Relaxed structures: ZnBF5

In ZnBF5, one Zn atom in 4 was replaced by Ag, Cd or Hg. All runs used one cell of 28 atoms, in which the atoms and the lattice relaxed.

ZnBF5 (C2/c), relaxed in HSE06:
{"group": "C2/c", "cell": {"a": 7.041, "b": 8.195, "c": 7.124, "beta": 116.33}, "sites": [["B", "4e", 0, 0.3407, 0.25], ["F", "4e", 0, 0.0757, 0.75], ["F", "8f", 0.0698, 0.242, 0.1324], ["F", "8f", 0.1664, 0.4391, 0.385], ["Zn", "4a", 0, 0, 0]]}

ZnBF5 (C2/c), relaxed in PBEsol:
{"group": "C2/c", "cell": {"a": 6.905, "b": 8.168, "c": 7.037, "beta": 116.05}, "sites": [["B", "4e", 0, 0.3369, 0.25], ["F", "4e", 0, 0.0813, 0.75], ["F", "8f", 0.0828, 0.2377, 0.139], ["F", "8f", 0.1652, 0.4364, 0.3942], ["Zn", "4a", 0, 0, 0]]}

ZnBF5 (C2/c), relaxed in r2SCAN:
{"group": "C2/c", "cell": {"a": 6.843, "b": 8.087, "c": 7.024, "beta": 115.91}, "sites": [["B", "4e", 0, 0.3381, 0.25], ["F", "4e", 0, 0.0829, 0.75], ["F", "8f", 0.0858, 0.238, 0.1416], ["F", "8f", 0.1646, 0.4379, 0.3958], ["Zn", "4a", 0, 0, 0]]}

ZnBF5 (C2/c), relaxed in revPBE0:
{"group": "C2/c", "cell": {"a": 7.21, "b": 8.269, "c": 7.196, "beta": 116.51}, "sites": [["B", "4e", 0, 0.3435, 0.25], ["F", "4e", 0, 0.0718, 0.75], ["F", "8f", 0.0593, 0.2452, 0.1261], ["F", "8f", 0.1669, 0.4414, 0.3777], ["Zn", "4a", 0, 0, 0]]}

Ag substituting for Zn in ZnBF5 (C2/c), 1 in 4, spin-polarized, relaxed in HSE06:
{"group": "P-1", "cell": {"a": 7.228, "b": 7.622, "c": 7.691, "alpha": 65.35, "beta": 89.18, "gamma": 86.06}, "sites": [["Ag", "1a", 0, 0, 0], ["B", "2i", 0.1315, 0.2208, 0.5263], ["B", "2i", 0.3911, 0.2845, 0.9592], ["F", "2i", 0.0109, 0.2046, 0.6744], ["F", "2i", 0.0286, 0.2505, 0.3623], ["F", "2i", 0.1245, 0.7836, 0.9488], ["F", "2i", 0.2401, 0.3769, 0.4869], ["F", "2i", 0.2466, 0.05, 0.5791], ["F", "2i", 0.2556, 0.4391, 0.9156], ["F", "2i", 0.3062, 0.1169, 0.9915], ["F", "2i", 0.3658, 0.6974, 0.5465], ["F", "2i", 0.487, 0.6725, 0.1946], ["F", "2i", 0.4896, 0.2618, 0.1238], ["Zn", "1h", 0.5, 0.5, 0.5], ["Zn", "2i", 0.2474, 0.7431, 0.746]]}

Ag substituting for Zn in ZnBF5 (C2/c), 1 in 4, spin-polarized, relaxed in PBEsol:
{"group": "P-1", "cell": {"a": 7.04, "b": 7.546, "c": 7.657, "alpha": 66.19, "beta": 89.34, "gamma": 86.25}, "sites": [["Ag", "1a", 0, 0, 0], ["B", "2i", 0.1289, 0.2147, 0.5353], ["B", "2i", 0.3911, 0.2907, 0.9501], ["F", "2i", 0.0064, 0.8069, 0.3228], ["F", "2i", 0.0346, 0.2357, 0.366], ["F", "2i", 0.1258, 0.7754, 0.9539], ["F", "2i", 0.2284, 0.3805, 0.5012], ["F", "2i", 0.2435, 0.4405, 0.9002], ["F", "2i", 0.2585, 0.0497, 0.5935], ["F", "2i", 0.314, 0.1166, 0.978], ["F", "2i", 0.3715, 0.7059, 0.5423], ["F", "2i", 0.4751, 0.662, 0.1981], ["F", "2i", 0.4809, 0.2753, 0.12], ["Zn", "1h", 0.5, 0.5, 0.5], ["Zn", "2i", 0.2489, 0.7438, 0.7458]]}

Ag substituting for Zn in ZnBF5 (C2/c), 1 in 4, spin-polarized, relaxed in r2SCAN:
{"group": "P-1", "cell": {"a": 6.972, "b": 7.459, "c": 7.687, "alpha": 65.98, "beta": 89.86, "gamma": 86.42}, "sites": [["Ag", "1a", 0, 0, 0], ["B", "2i", 0.1272, 0.2181, 0.5363], ["B", "2i", 0.3918, 0.2871, 0.9476], ["F", "2i", 0.0089, 0.8022, 0.325], ["F", "2i", 0.0344, 0.2323, 0.3687], ["F", "2i", 0.1235, 0.7719, 0.9537], ["F", "2i", 0.2248, 0.3879, 0.4983], ["F", "2i", 0.2418, 0.4369, 0.8926], ["F", "2i", 0.2602, 0.0531, 0.6002], ["F", "2i", 0.3158, 0.1091, 0.9802], ["F", "2i", 0.3764, 0.709, 0.5445], ["F", "2i", 0.4744, 0.6678, 0.1989], ["F", "2i", 0.4813, 0.2777, 0.1149], ["Zn", "1h", 0.5, 0.5, 0.5], ["Zn", "2i", 0.2491, 0.7444, 0.7458]]}

Ag substituting for Zn in ZnBF5 (C2/c), 1 in 4, spin-polarized, relaxed in revPBE0:
{"group": "P-1", "cell": {"a": 7.375, "b": 7.736, "c": 7.745, "alpha": 65.46, "beta": 88.92, "gamma": 85.73}, "sites": [["Ag", "1a", 0, 0, 0], ["B", "2i", 0.1337, 0.22, 0.5244], ["B", "2i", 0.3901, 0.2853, 0.9622], ["F", "2i", 0.0199, 0.2065, 0.6755], ["F", "2i", 0.0268, 0.2525, 0.364], ["F", "2i", 0.1257, 0.7883, 0.9457], ["F", "2i", 0.2429, 0.0481, 0.5737], ["F", "2i", 0.2449, 0.3706, 0.4824], ["F", "2i", 0.2599, 0.4412, 0.9213], ["F", "2i", 0.3027, 0.1219, 0.9971], ["F", "2i", 0.3627, 0.6922, 0.5482], ["F", "2i", 0.492, 0.261, 0.1236], ["F", "2i", 0.4934, 0.6753, 0.194], ["Zn", "1h", 0.5, 0.5, 0.5], ["Zn", "2i", 0.2472, 0.7426, 0.7457]]}

Cd substituting for Zn in ZnBF5 (C2/c), 1 in 4, relaxed in HSE06:
{"group": "P-1", "cell": {"a": 7.272, "b": 7.652, "c": 7.696, "alpha": 64.46, "beta": 87.16, "gamma": 89.09}, "sites": [["B", "2i", 0.1433, 0.5164, 0.2192], ["B", "2i", 0.3783, 0.9687, 0.283], ["Cd", "1a", 0, 0, 0], ["F", "2i", 0.0304, 0.3621, 0.2404], ["F", "2i", 0.0336, 0.6731, 0.206], ["F", "2i", 0.1407, 0.9457, 0.785], ["F", "2i", 0.2443, 0.9169, 0.4344], ["F", "2i", 0.251, 0.4601, 0.3796], ["F", "2i", 0.2572, 0.5698, 0.052], ["F", "2i", 0.2916, 0.0227, 0.11], ["F", "2i", 0.3589, 0.5443, 0.6911], ["F", "2i", 0.4814, 0.1247, 0.2747], ["F", "2i", 0.4926, 0.8094, 0.3147], ["Zn", "1h", 0.5, 0.5, 0.5], ["Zn", "2i", 0.2499, 0.7448, 0.7405]]}

Cd substituting for Zn in ZnBF5 (C2/c), 1 in 4, relaxed in PBEsol:
{"group": "P-1", "cell": {"a": 7.067, "b": 7.608, "c": 7.65, "alpha": 65.33, "beta": 89.07, "gamma": 87.1}, "sites": [["B", "2i", 0.1353, 0.2136, 0.5262], ["B", "2i", 0.3825, 0.2884, 0.9569], ["Cd", "1a", 0, 0, 0], ["F", "2i", 0.0046, 0.1906, 0.6741], ["F", "2i", 0.0365, 0.2326, 0.3609], ["F", "2i", 0.1387, 0.7753, 0.9525], ["F", "2i", 0.2345, 0.3819, 0.4852], ["F", "2i", 0.2365, 0.4349, 0.9007], ["F", "2i", 0.2638, 0.0516, 0.5836], ["F", "2i", 0.303, 0.1098, 0.9999], ["F", "2i", 0.3677, 0.7012, 0.5421], ["F", "2i", 0.474, 0.2821, 0.1213], ["F", "2i", 0.4874, 0.6725, 0.1951], ["Zn", "1h", 0.5, 0.5, 0.5], ["Zn", "2i", 0.2508, 0.7414, 0.7456]]}

Cd substituting for Zn in ZnBF5 (C2/c), 1 in 4, relaxed in r2SCAN:
{"group": "P-1", "cell": {"a": 7.141, "b": 7.411, "c": 7.594, "alpha": 63.72, "beta": 87.24, "gamma": 89.85}, "sites": [["B", "2i", 0.1563, 0.5082, 0.2179], ["B", "2i", 0.3678, 0.9781, 0.2813], ["Cd", "1a", 0, 0, 0], ["F", "2i", 0.0385, 0.3571, 0.218], ["F", "2i", 0.0477, 0.6671, 0.2151], ["F", "2i", 0.1545, 0.9615, 0.778], ["F", "2i", 0.2237, 0.9143, 0.4301], ["F", "2i", 0.2582, 0.4298, 0.3876], ["F", "2i", 0.2798, 0.5776, 0.0507], ["F", "2i", 0.2893, 0.0526, 0.0983], ["F", "2i", 0.3452, 0.5332, 0.693], ["F", "2i", 0.474, 0.1314, 0.292], ["F", "2i", 0.4811, 0.8139, 0.3069], ["Zn", "1h", 0.5, 0.5, 0.5], ["Zn", "2i", 0.2489, 0.7458, 0.7393]]}

Cd substituting for Zn in ZnBF5 (C2/c), 1 in 4, relaxed in revPBE0:
{"group": "P-1", "cell": {"a": 7.397, "b": 7.767, "c": 7.778, "alpha": 64.77, "beta": 87.01, "gamma": 88.62}, "sites": [["B", "2i", 0.1389, 0.518, 0.2209], ["B", "2i", 0.3811, 0.9672, 0.2824], ["Cd", "1a", 0, 0, 0], ["F", "2i", 0.0272, 0.3637, 0.2518], ["F", "2i", 0.0308, 0.6751, 0.2043], ["F", "2i", 0.1365, 0.9393, 0.7882], ["F", "2i", 0.2469, 0.5639, 0.0531], ["F", "2i", 0.2497, 0.4694, 0.376], ["F", "2i", 0.253, 0.9211, 0.4357], ["F", "2i", 0.2903, 0.0151, 0.1147], ["F", "2i", 0.3633, 0.5488, 0.6891], ["F", "2i", 0.4844, 0.1226, 0.2661], ["F", "2i", 0.4935, 0.8082, 0.315], ["Zn", "1h", 0.5, 0.5, 0.5], ["Zn", "2i", 0.2497, 0.7445, 0.7402]]}

Hg substituting for Zn in ZnBF5 (C2/c), 1 in 4, relaxed in HSE06:
{"group": "P-1", "cell": {"a": 7.424, "b": 7.625, "c": 7.633, "alpha": 114.68, "beta": 91.06, "gamma": 94.6}, "sites": [["B", "2i", 0.1519, 0.7746, 0.5085], ["B", "2i", 0.3909, 0.7155, 0.9666], ["F", "2i", 0.0328, 0.7575, 0.3555], ["F", "2i", 0.0554, 0.7577, 0.6543], ["F", "2i", 0.1371, 0.2133, 0.9486], ["F", "2i", 0.2515, 0.5627, 0.9154], ["F", "2i", 0.2523, 0.9582, 0.5779], ["F", "2i", 0.2707, 0.631, 0.4391], ["F", "2i", 0.3166, 0.8886, 0.0205], ["F", "2i", 0.3424, 0.3128, 0.5378], ["F", "2i", 0.4973, 0.7184, 0.1223], ["F", "2i", 0.4977, 0.6814, 0.8078], ["Hg", "1a", 0, 0, 0], ["Zn", "1h", 0.5, 0.5, 0.5], ["Zn", "2i", 0.2437, 0.2616, 0.7412]]}

Hg substituting for Zn in ZnBF5 (C2/c), 1 in 4, relaxed in PBEsol:
{"group": "P-1", "cell": {"a": 7.306, "b": 7.522, "c": 7.53, "alpha": 114.18, "beta": 94.68, "gamma": 91.3}, "sites": [["B", "2i", 0.1528, 0.5123, 0.7776], ["B", "2i", 0.3878, 0.965, 0.7136], ["F", "2i", 0.0375, 0.3588, 0.7797], ["F", "2i", 0.0473, 0.6528, 0.753], ["F", "2i", 0.1417, 0.9613, 0.2234], ["F", "2i", 0.2397, 0.9081, 0.5629], ["F", "2i", 0.2654, 0.5951, 0.9587], ["F", "2i", 0.2663, 0.4335, 0.6257], ["F", "2i", 0.3191, 0.0227, 0.8932], ["F", "2i", 0.3402, 0.5322, 0.3068], ["F", "2i", 0.4913, 0.1233, 0.7073], ["F", "2i", 0.4999, 0.1937, 0.3199], ["Hg", "1a", 0, 0, 0], ["Zn", "1h", 0.5, 0.5, 0.5], ["Zn", "2i", 0.2432, 0.7422, 0.2608]]}

Hg substituting for Zn in ZnBF5 (C2/c), 1 in 4, relaxed in r2SCAN:
{"group": "P-1", "cell": {"a": 7.317, "b": 7.388, "c": 7.452, "alpha": 114.92, "beta": 94.19, "gamma": 91.61}, "sites": [["B", "2i", 0.1576, 0.5078, 0.7725], ["B", "2i", 0.3842, 0.9739, 0.7206], ["F", "2i", 0.0387, 0.3575, 0.7805], ["F", "2i", 0.0573, 0.6483, 0.7397], ["F", "2i", 0.1453, 0.9695, 0.2285], ["F", "2i", 0.2354, 0.9157, 0.5712], ["F", "2i", 0.2664, 0.5998, 0.9567], ["F", "2i", 0.2726, 0.4184, 0.6217], ["F", "2i", 0.3189, 0.0433, 0.905], ["F", "2i", 0.3341, 0.5293, 0.3077], ["F", "2i", 0.4892, 0.8082, 0.6884], ["F", "2i", 0.4928, 0.1269, 0.7062], ["Hg", "1a", 0, 0, 0], ["Zn", "1h", 0.5, 0.5, 0.5], ["Zn", "2i", 0.2405, 0.7446, 0.2643]]}

Hg substituting for Zn in ZnBF5 (C2/c), 1 in 4, relaxed in revPBE0:
{"group": "P-1", "cell": {"a": 7.532, "b": 7.729, "c": 7.763, "alpha": 114.38, "beta": 90.77, "gamma": 95.0}, "sites": [["B", "2i", 0.1479, 0.7748, 0.5097], ["B", "2i", 0.3938, 0.7139, 0.9641], ["F", "2i", 0.0301, 0.749, 0.3561], ["F", "2i", 0.0522, 0.7619, 0.6556], ["F", "2i", 0.1331, 0.2087, 0.9417], ["F", "2i", 0.2442, 0.9582, 0.5719], ["F", "2i", 0.2591, 0.5591, 0.9168], ["F", "2i", 0.2683, 0.636, 0.448], ["F", "2i", 0.3158, 0.8813, 0.0122], ["F", "2i", 0.3467, 0.3147, 0.5419], ["F", "2i", 0.4998, 0.6799, 0.8074], ["F", "2i", 0.4999, 0.2758, 0.8801], ["Hg", "1a", 0, 0, 0], ["Zn", "1h", 0.5, 0.5, 0.5], ["Zn", "2i", 0.2443, 0.2607, 0.7405]]}
